Cubic V12W2SiGe from first principles

V12W2SiGe was built from V6MoSi (Pm-3) by replacing 50% of the Si by Ge in an ordered pattern, then replacing Mo by W.

r2SCAN: meta-GGA DFT (VASP), gave the structure
PBEsol: plane-wave DFT (GPAW), relaxed for itself
PET-OMat-S: machine-learned potential, relaxed for itself
vdW-DF2: plane-wave DFT (VASP), relaxed for itself

Computing times, on virtual CPUs of a shared Intel Xeon server
Method | k-points | One run
r2SCAN (VASP) | 6×6×6 | not given
r2SCAN (GPAW) | 6×6×6 | 36 min on 8 CPUs
PBEsol (GPAW) | 6×6×6 | 3.9 min on 8 CPUs
vdW-DF2 (VASP) | 6×6×6 | not given
PET-OMat-S | n/a | under 1 s on 1 CPU
One run is the wall time to compute the 16-atom cell from scratch, at fixed geometry with those k-points, plus any analysis of its bands, orbitals and charges, which differs between methods.

vdW-DF2 is the second nonlocal van der Waals functional, made for molecules. The density of states is a broadened average over interpolated bands, and can be 20% or more from the value at the Fermi level itself.

Property | r2SCAN | PBEsol | PET-OMat-S | vdW-DF2
Formation energy (eV/atom) | −0.208 | −0.211 | −0.185 | −0.096
Volume per atom (Å³) | 13.63 | 13.42 | 13.80 | 14.51
Bulk modulus (GPa) | n/a | n/a | 195 | n/a
Density of states within 0.4 eV of E_F (states/eV per atom) | 0.88 | 0.97 | n/a | 1.09

It has no band gap in r2SCAN, and the states at the Fermi level are mainly V d.

At 0 K, PET-OMat-S finds no imaginary vibration at the zone centre.

data_V12W2SiGe
_symmetry_space_group_name_H-M 'Fm-3'
_symmetry_Int_Tables_number 202
_cell_length_a 9.556
_cell_length_b 9.556
_cell_length_c 9.556
_cell_angle_alpha 90
_cell_angle_beta 90
_cell_angle_gamma 90
loop_
_atom_site_label
_atom_site_fract_x
_atom_site_fract_y
_atom_site_fract_z
Ge1 0 0 0
Si1 0 0 0.5
V1 0 0.1253 0.2522
W1 0.25 0.25 0.25